Relaxed structures: NbWMo2S8

In NbWMo2S8, every Nb atom was replaced by Ti, V or Ta. Each began in the structure of NbWMo2S8, and the atoms and the lattice relaxed within its symmetry.

VWMo2S8 (P3m1), held on the lattice of NbWMo2S8, spin-polarized, relaxed in PBE+D3(BJ) (VASP):
{"group": "P3m1", "cell": {"a": 3.187, "c": 24.028}, "sites": [["Mo", "1b", "1/3", "2/3", 0.8753], ["Mo", "1c", "2/3", "1/3", 0.1272], ["S", "1b", "1/3", "2/3", 0.0626], ["S", "1b", "1/3", "2/3", 0.1918], ["S", "1b", "1/3", "2/3", 0.5578], ["S", "1b", "1/3", "2/3", 0.6879], ["S", "1c", "2/3", "1/3", 0.3134], ["S", "1c", "2/3", "1/3", 0.4359], ["S", "1c", "2/3", "1/3", 0.8106], ["S", "1c", "2/3", "1/3", 0.9399], ["V", "1b", "1/3", "2/3", 0.3746], ["W", "1c", "2/3", "1/3", 0.6228]]}
